Relaxed structures: Ti3Ge

Films of Ti3Ge were cut with (001), (010), (100) or (110) faces. Each has the bulk's composition, and bare surfaces. The in-plane lattice was held at the bulk's, and all atoms relaxed.

Ti3Ge (Cmcm), relaxed in LDA (CP2K):
{"group": "Cmcm", "cell": {"a": 5.9, "b": 9.021, "c": 4.53}, "sites": [["Ge", "4c", 0, 0.3289, 0.25], ["Ti", "4c", 0, 0.1307, 0.75], ["Ti", "8g", 0.224, 0.4025, 0.75]]}

The (001) surface of Ti3Ge (Cmcm), 9.1 Å film, relaxed in r2SCAN (our DFT code):
16
Lattice="5.5166 0.0233 0 -2.1781 5.0684 0 0 0 19.8219" pbc="T T F"
Ge 0.375 3.394 6.373
Ti 4.34 0.795 6.586
Ti 1.622 0.898 6.577
Ti 3.162 3.246 6.577
Ti 0.152 1.903 8.728
Ti 1.653 4.194 8.728
Ge 2.959 1.7 8.793
Ti -1.17 4.407 8.781
Ti 4.508 0.685 11.041
Ge 0.38 3.391 11.029
Ti 1.685 0.898 11.094
Ti 3.187 3.188 11.094
Ti 0.177 1.846 13.245
Ti 1.716 4.194 13.245
Ti -1.002 4.297 13.236
Ge 2.963 1.698 13.449

The (001) surface of Ti3Ge (Cmcm), 9.1 Å film, relaxed in PBEsol (our DFT code):
16
Lattice="5.459 -0.0003 0 -2.1768 5.0062 0 0 0 19.8219" pbc="T T F"
Ge 0.345 3.353 6.371
Ti 4.256 0.788 6.597
Ti 1.594 0.886 6.617
Ti 3.105 3.191 6.617
Ti 0.128 1.868 8.715
Ti 1.62 4.143 8.715
Ge 2.909 1.672 8.818
Ti -1.162 4.341 8.785
Ti 4.445 0.665 11.037
Ge 0.373 3.334 11.003
Ti 1.662 0.863 11.107
Ti 3.154 3.138 11.107
Ti 0.177 1.815 13.205
Ti 1.689 4.12 13.205
Ti -0.974 4.218 13.225
Ge 2.937 1.653 13.451

The (001) surface of Ti3Ge (Cmcm), 9.1 Å film, relaxed in LDA (CP2K):
16
Lattice="5.3895 -0.0052 0 -2.1536 4.9405 0 0 0 19.8219" pbc="T T F"
Ge 0.354 3.297 6.372
Ti 4.225 0.758 6.612
Ti 1.587 0.863 6.628
Ti 3.077 3.136 6.628
Ti 0.128 1.846 8.728
Ti 1.594 4.082 8.728
Ge 2.876 1.643 8.82
Ti -1.164 4.291 8.79
Ti 4.399 0.644 11.032
Ge 0.36 3.293 11.002
Ti 1.642 0.854 11.094
Ti 3.108 3.089 11.094
Ti 0.159 1.799 13.194
Ti 1.649 4.072 13.194
Ti -0.99 4.177 13.21
Ge 2.882 1.639 13.449

The (010) surface of Ti3Ge (Cmcm), 9.1 Å film, relaxed in r2SCAN (our DFT code):
16
Lattice="4.562 0 0 0 6.0886 0 0 0 20.6942" pbc="T T F"
Ge 3.422 0 6.467
Ti 3.422 3.044 7.005
Ti 1.141 1.3 7.156
Ti 1.141 4.788 7.156
Ti 3.422 1.364 8.967
Ti 3.422 4.725 8.967
Ti 1.141 3.044 9.231
Ge 1.141 0 9.599
Ge 3.422 3.044 11.096
Ti 3.422 0 11.464
Ti 1.141 1.68 11.727
Ti 1.141 4.408 11.727
Ti 3.422 1.744 13.538
Ti 3.422 4.345 13.538
Ti 1.141 0 13.689
Ge 1.141 3.044 14.227

The (010) surface of Ti3Ge (Cmcm), 9.1 Å film, relaxed in PBEsol (our DFT code):
16
Lattice="4.5482 0 0 0 5.986 0 0 0 20.6942" pbc="T T F"
Ge 3.411 0 6.489
Ti 3.411 2.993 7.019
Ti 1.137 1.282 7.178
Ti 1.137 4.704 7.178
Ti 3.411 1.345 8.973
Ti 3.411 4.641 8.973
Ti 1.137 2.993 9.244
Ge 1.137 0 9.599
Ge 3.411 2.993 11.095
Ti 3.411 0 11.451
Ti 1.137 1.648 11.721
Ti 1.137 4.338 11.721
Ti 3.411 1.711 13.517
Ti 3.411 4.276 13.517
Ti 1.137 0 13.675
Ge 1.137 2.993 14.205

The (010) surface of Ti3Ge (Cmcm), 9.1 Å film, relaxed in LDA (CP2K):
16
Lattice="4.5295 0 0 0 5.9015 0 0 0 20.6942" pbc="T T F"
Ge 3.397 0 6.525
Ti 3.397 2.951 7.07
Ti 1.132 1.26 7.202
Ti 1.132 4.642 7.202
Ti 3.397 1.325 8.993
Ti 3.397 4.576 8.993
Ti 1.132 2.951 9.248
Ge 1.132 0 9.602
Ge 3.397 2.951 11.093
Ti 3.397 0 11.446
Ti 1.132 1.625 11.701
Ti 1.132 4.276 11.701
Ti 3.397 1.691 13.493
Ti 3.397 4.211 13.493
Ti 1.132 0 13.624
Ge 1.132 2.951 14.169

The (100) surface of Ti3Ge (Cmcm), 9.0 Å film, relaxed in r2SCAN (our DFT code):
24
Lattice="4.562 0 0 0 9.2011 0 0 0 21.6689" pbc="T T F"
Ti 3.422 0.816 6.521
Ti 1.141 8.385 6.521
Ge 1.141 1.646 7.688
Ge 3.422 7.555 7.688
Ti 3.422 3.325 7.959
Ti 1.141 5.876 7.959
Ti 3.422 0.899 9.129
Ti 1.141 8.303 9.129
Ti 1.141 3.727 9.496
Ti 3.422 5.474 9.496
Ti 1.141 1.187 10.834
Ge 3.422 2.997 10.834
Ge 1.141 6.204 10.834
Ti 3.422 8.014 10.834
Ti 1.141 3.727 12.173
Ti 3.422 5.474 12.173
Ti 3.422 0.899 12.54
Ti 1.141 8.303 12.54
Ti 3.422 3.325 13.71
Ti 1.141 5.876 13.71
Ge 1.141 1.646 13.981
Ge 3.422 7.555 13.981
Ti 3.422 0.816 15.148
Ti 1.141 8.385 15.148

The (100) surface of Ti3Ge (Cmcm), 9.0 Å film, relaxed in PBEsol (our DFT code):
24
Lattice="4.5482 0 0 0 9.1307 0 0 0 21.6689" pbc="T T F"
Ti 3.411 0.803 6.593
Ti 1.137 8.327 6.593
Ge 1.137 1.643 7.736
Ge 3.411 7.488 7.736
Ti 3.411 3.309 7.988
Ti 1.137 5.822 7.988
Ti 3.411 0.898 9.153
Ti 1.137 8.232 9.153
Ti 1.137 3.692 9.515
Ti 3.411 5.439 9.515
Ti 1.137 1.181 10.834
Ge 3.411 2.982 10.834
Ge 1.137 6.149 10.834
Ti 3.411 7.95 10.834
Ti 1.137 3.692 12.154
Ti 3.411 5.439 12.154
Ti 3.411 0.898 12.516
Ti 1.137 8.232 12.516
Ti 3.411 3.309 13.68
Ti 1.137 5.822 13.68
Ge 1.137 1.643 13.933
Ge 3.411 7.488 13.933
Ti 3.411 0.803 15.076
Ti 1.137 8.327 15.076

The (100) surface of Ti3Ge (Cmcm), 9.0 Å film, relaxed in LDA (CP2K):
24
Lattice="4.5295 0 0 0 9.0198 0 0 0 21.6689" pbc="T T F"
Ti 3.397 0.786 6.666
Ti 1.132 8.234 6.666
Ge 1.132 1.633 7.775
Ge 3.397 7.387 7.775
Ti 3.397 3.288 8.033
Ti 1.132 5.732 8.033
Ti 3.397 0.893 9.177
Ti 1.132 8.127 9.177
Ti 1.132 3.643 9.535
Ti 3.397 5.377 9.535
Ti 1.132 1.163 10.834
Ge 3.397 2.947 10.834
Ge 1.132 6.072 10.834
Ti 3.397 7.857 10.834
Ti 1.132 3.643 12.134
Ti 3.397 5.377 12.134
Ti 3.397 0.893 12.492
Ti 1.132 8.127 12.492
Ti 3.397 3.288 13.636
Ti 1.132 5.732 13.636
Ge 1.132 1.633 13.894
Ge 3.397 7.387 13.894
Ti 3.397 0.786 15.003
Ti 1.132 8.234 15.003

The (110) surface of Ti3Ge (Cmcm), 10.0 Å film, relaxed in r2SCAN (our DFT code):
16
Lattice="4.562 0 0 0 5.5166 0 0 0 21.6945" pbc="T T F"
Ti 1.141 0.968 6.69
Ti 1.141 3.985 6.728
Ge 3.422 2.494 7.358
Ti 3.422 5.3 7.722
Ti 1.141 2.383 8.891
Ge 1.141 5.176 9.199
Ti 3.422 3.859 9.949
Ti 3.422 1.186 10.195
Ti 1.141 3.213 11.499
Ti 1.141 0.54 11.746
Ge 3.422 4.739 12.496
Ti 3.422 2.016 12.804
Ti 1.141 4.615 13.973
Ge 1.141 1.904 14.336
Ti 3.422 0.414 14.967
Ti 3.422 3.431 15.005

The (110) surface of Ti3Ge (Cmcm), 10.0 Å film, relaxed in PBEsol (our DFT code):
16
Lattice="4.5482 0 0 0 5.459 0 0 0 21.6945" pbc="T T F"
Ti 1.137 0.953 6.742
Ti 1.137 3.912 6.776
Ge 3.411 2.454 7.388
Ti 3.411 5.226 7.755
Ti 1.137 2.342 8.917
Ge 1.137 5.105 9.218
Ti 3.411 3.811 9.964
Ti 3.411 1.163 10.204
Ti 1.137 3.19 11.49
Ti 1.137 0.542 11.73
Ge 3.411 4.707 12.477
Ti 3.411 2.011 12.777
Ti 1.137 4.586 13.939
Ge 1.137 1.899 14.307
Ti 3.411 0.441 14.918
Ti 3.411 3.4 14.952

The (110) surface of Ti3Ge (Cmcm), 10.0 Å film, relaxed in LDA (CP2K):
16
Lattice="4.5295 0 0 0 5.3896 0 0 0 21.6945" pbc="T T F"
Ti 1.132 0.912 6.787
Ti 1.132 3.862 6.82
Ge 3.397 2.412 7.412
Ti 3.397 5.151 7.806
Ti 1.132 2.301 8.927
Ge 1.132 5.03 9.243
Ti 3.397 3.753 9.976
Ti 3.397 1.152 10.221
Ti 1.132 3.146 11.474
Ti 1.132 0.545 11.719
Ge 3.397 4.657 12.451
Ti 3.397 1.997 12.768
Ti 1.132 4.536 13.889
Ge 1.132 1.885 14.283
Ti 3.397 0.436 14.875
Ti 3.397 3.386 14.907
